Relaxed structures: TiSi2

One point defect at a time was put into strained TiSi2: Si vacancy; Ti vacancy; N interstitial. The perfect cell has 36 atoms. Its lattice was held, and the atoms relaxed.

TiSi2 (Fddd), under +2.4% of biaxial strain in the (001) plane, relaxed in PBE:
{"group": "Fddd", "origin": 2, "cell": {"a": 4.919, "b": 8.463, "c": 8.512}, "sites": [["Si", "16f", 0.125, 0.289, 0.125], ["Ti", "8b", 0.125, 0.125, 0.625]]}

A neutral Si vacancy in TiSi2 (Fddd), under +2.4% of biaxial strain in the (001) plane, 36-atom cell, relaxed in PBE:
35
Lattice="-7.3171 4.253 0 0 0 8.5115 3.7078 6.3791 4.2557" pbc="T T T"
Si -0.023 1.436 2.128
Si -2.401 2.818 2.128
Ti -4.888 4.264 2.128
Si -2.443 5.675 2.134
Si -4.861 2.827 4.252
Si 0.06 2.829 4.259
Ti -2.406 4.242 4.264
Ti -7.29 4.275 4.252
Si -4.863 5.695 4.254
Si 0.005 5.687 4.256
Si -2.38 7.073 4.256
Si 2.515 7.054 4.252
Ti -4.84 8.503 4.256
Si -2.411 9.912 4.257
Ti -1.227 2.136 6.384
Si -3.674 3.558 6.384
Si 1.208 3.558 6.386
Si -6.061 4.945 6.384
Si -1.13 4.955 6.409
Ti 1.274 6.345 6.398
Ti -3.631 6.382 6.397
Si -1.196 7.819 6.377
Si -3.641 9.199 6.41
Ti -3.641 2.117 8.503
Si -1.153 3.592 8.499
Si -3.626 4.951 8.515
Ti -6.087 6.345 8.516
Ti -1.249 6.415 8.512
Si 1.252 7.73 8.524
Si -3.744 7.865 8.512
Ti 0.061 4.258 10.625
Si 2.45 5.695 10.637
Si 0.079 7.035 10.614
Si -4.852 7.116 10.613
Ti -2.398 8.502 10.626

A neutral Ti vacancy in TiSi2 (Fddd), under +2.4% of biaxial strain in the (001) plane, 36-atom cell, relaxed in PBE:
{"group": "C222", "cell": {"a": 8.511, "b": 14.757, "c": 8.463}, "sites": [["Si", "4i", 0, 0, 0.1565], ["Si", "4j", 0, 0.5, 0.34], ["Si", "4k", 0.25, 0.25, 0.5836], ["Si", "4k", 0.25, 0.25, 0.9136], ["Si", "8l", 0.0011, 0.3331, 0.1665], ["Si", "8l", 0.0015, 0.1672, 0.6653], ["Si", "8l", 0.2404, 0.0768, 0.4224], ["Si", "8l", 0.2499, 0.4166, 0.0905], ["Ti", "2b", 0, 0.5, 0], ["Ti", "4g", 0, 0.167, 0], ["Ti", "4h", 0, 0.3343, 0.5], ["Ti", "4k", 0.25, 0.25, 0.2542], ["Ti", "8l", 0.2486, 0.4167, 0.7545]]}

A neutral N interstitial in TiSi2 (Fddd), under +2.4% of biaxial strain in the (001) plane, 36-atom cell, relaxed in PBE:
{"group": "C2", "cell": {"a": 14.757, "b": 8.511, "c": 8.463, "beta": 90.0}, "sites": [["N", "2a", 0, 0.5423, 0], ["Si", "4c", 0.0004, 0.8463, 0.1635], ["Si", "4c", 0.0005, 0.3338, 0.3414], ["Si", "4c", 0.0828, 0.5839, 0.5836], ["Si", "4c", 0.084, 0.0854, 0.4152], ["Si", "4c", 0.0865, 0.0836, 0.0905], ["Si", "4c", 0.0927, 0.605, 0.8855], ["Si", "4c", 0.1655, 0.833, 0.3365], ["Si", "4c", 0.167, 0.8377, 0.6595], ["Si", "4c", 0.1678, 0.3349, 0.1635], ["Si", "4c", 0.1691, 0.3346, 0.8357], ["Si", "4c", 0.2477, 0.5861, 0.0839], ["Si", "4c", 0.2493, 0.5853, 0.412], ["Ti", "2a", 0, 0.3208, 0], ["Ti", "2b", 0, 0.8368, 0.5], ["Ti", "4c", 0.079, 0.5855, 0.2372], ["Ti", "4c", 0.0842, 0.0877, 0.7494], ["Ti", "4c", 0.1676, 0.3347, 0.4998], ["Ti", "4c", 0.1681, 0.8406, 0.9997], ["Ti", "4c", 0.2491, 0.0852, 0.2531]]}
